Relaxed structures: CoNiSi2

In CoNiSi2, every Co atom was replaced by Ru or Pd. Each began in the structure of CoNiSi2, and the atoms and the lattice relaxed within its symmetry.

RuNiSi2 (Pmc21), relaxed in PBEsol (VASP):
{"group": "Pmc2_1", "cell": {"a": 3.003, "b": 6.042, "c": 5.545}, "sites": [["Ni", "2b", 0.5, 0.447, 0.4952], ["Ru", "2a", 0, 0.061, 0.5063], ["Si", "2a", 0, 0.3186, 0.1832], ["Si", "2b", 0.5, 0.1984, 0.8152]]}

PdNiSi2 (Pmc21), held on the lattice of CoNiSi2, relaxed in PBEsol (VASP):
{"group": "Pmc2_1", "cell": {"a": 3.107, "b": 5.75, "c": 5.19}, "sites": [["Ni", "2b", 0.5, 0.4372, 0.4877], ["Pd", "2a", 0, 0.0672, 0.5058], ["Si", "2a", 0, 0.3452, 0.1774], ["Si", "2b", 0.5, 0.2024, 0.829]]}
